AgNbS3 (P21/m)

This crystal was derived from AuNbS3 (P21/m) by replacing Au by Ag.

Method
Structure relaxed by r2SCAN+D3(BJ) in the program VASP. Also run on that structure: the hybrid HSE06+D3(BJ) (VASP) and LDA (GPAW). Relaxed separately: rev-vdW-DF2 (VASP).

Computing times, on virtual CPUs of a shared Intel Xeon server
Method | k-points | One run
r2SCAN+D3(BJ) (VASP) | 5×10×4 | not given
rev-vdW-DF2 (VASP) | 5×10×4 | not given
LDA (GPAW) | 5×10×4 | 2 min on 8 CPUs
r2SCAN+rVV10 (VASP) | 5×10×4 | not given
HSE06+D3(BJ) (VASP) | 6×10×4 | not given
PBEsol+DMFT (w2dynamics) | 10×6×4 | not given
One run is the wall time to compute the 10-atom cell from scratch, at fixed geometry with those k-points, plus any analysis of its bands, orbitals and charges, which differs between methods. HSE06+D3(BJ) (VASP) takes its exact exchange from every second k-point along each axis. DMFT's k-points and times are for primitive cells, which can have fewer atoms, and one run covers its bands and all the iterations of its loop.

The cell's proportions changed by 39% as it relaxed. The formation energy's elemental references include the S8 molecule. Optical values are for the mean permittivity over polarisations, from direct transitions, broadened by 0.1 eV or more, and lack excitons, local fields and phonons. They have a k-mesh of their own (8×14×6), which can leave them a few per cent off. The onset of absorption is not the band gap. In tests on known crystals, it was typically 23% too low in PBEsol and 8% too low in r2SCAN.

Structure
data_AgNbS3
_symmetry_space_group_name_H-M 'P21/m'
_symmetry_Int_Tables_number 11
_cell_length_a 7.61
_cell_length_b 3.296
_cell_length_c 8.03
_cell_angle_alpha 90
_cell_angle_beta 102.92
_cell_angle_gamma 90
loop_
_atom_site_label
_atom_site_fract_x
_atom_site_fract_y
_atom_site_fract_z
S1 0.0388 0.25 0.7831
S2 0.3651 0.25 0.0654
S3 0.3892 0.25 0.6364
Nb1 0.7182 0.25 0.1741
Ag1 0.2766 0.75 0.3569

Properties
Band gap (eV): r2SCAN+D3(BJ) gives 0.14, HSE06+D3(BJ) gives 0.55, rev-vdW-DF2 gives 0.00, LDA gives 0.00
Formation energy (eV/atom): r2SCAN+D3(BJ) gives −0.811, rev-vdW-DF2 gives −0.749
Volume per atom (Å³): r2SCAN+D3(BJ) gives 19.63, rev-vdW-DF2 gives 19.94
Onset of strong absorption (10 per μm), in eV: r2SCAN+D3(BJ) gives 1.09
Reflectance at 589 nm (%): r2SCAN+D3(BJ) gives 35.6, rev-vdW-DF2 gives 35.4
Refractive index at 589 nm: r2SCAN+D3(BJ) gives 3.19, rev-vdW-DF2 gives 3.12

Dynamical mean-field theory (PBEsol+DMFT in w2dynamics; U = 3 eV and J = 0.48 eV on Nb d; a static U of 3 eV on S p) describes the paramagnet at 600 K. Such results depend on U and J, and some true Mott insulators stay metals. The paramagnet is a semimetal, or has a gap too narrow to survive at this temperature. It has no large unscreened d moment.